Crystal record: TiSn3S8 (Pm)

The starting structure is that of SnS2 (P6_3mc), with 1/4 of the Sn replaced by Ti in one ordered arrangement.

We optimised the atoms and lattice with plane-wave PBE+D3(BJ) in VASP, keeping the symmetry.

Computing times, on virtual CPUs of a shared server
Method | k-points | One run
PBE+D3(BJ) (VASP) | 5×8×3 | 4 min on 2 CPUs
r2SCAN+rVV10 (VASP) | 5×8×3 | 8.7 min on 2 CPUs
One run is the wall time to compute the 12-atom cell from scratch, at fixed geometry with those k-points, plus any analysis of its bands, orbitals and charges, which differs between methods.

The density of states is a broadened average over interpolated bands, and can be 20% or more from the value at the Fermi level itself. The orbitals' densities at the program's own Fermi level add up to more than the PBE+D3(BJ) density of states. Two such values in three are over 10% too low, and some by half. The formation energy's elemental references include the S8 molecule.

data_TiSn3S8
_symmetry_space_group_name_H-M 'Pm'
_symmetry_Int_Tables_number 6
_cell_length_a 6.301
_cell_length_b 3.594
_cell_length_c 11.479
_cell_angle_alpha 90
_cell_angle_beta 90.54
_cell_angle_gamma 90
loop_
_atom_site_label
_atom_site_fract_x
_atom_site_fract_y
_atom_site_fract_z
S1 0.8307 0 0.246
S2 0.6803 0.5 0.7528
S3 0.9807 0.5 0.9946
S4 0.0011 0.5 0.5062
S5 0.3303 0.5 0.2452
S6 0.1591 0 0.7505
S7 0.5184 0 0.9991
S8 0.5006 0 0.5062
Ti1 0.8374 0 0.867
Sn1 0.6654 0.5 0.3759
Sn2 0.1659 0 0.3756
Sn3 0.3301 0.5 0.8808

Method | Formation energy (eV/atom) | Volume per atom (Å³) | Density of states within 0.4 eV of E_F (states/eV per atom)
PBE+D3(BJ) | −0.701 | 21.66 | 0.12

It has no band gap in PBE+D3(BJ), and the states at the Fermi level are mainly S p and Ti d.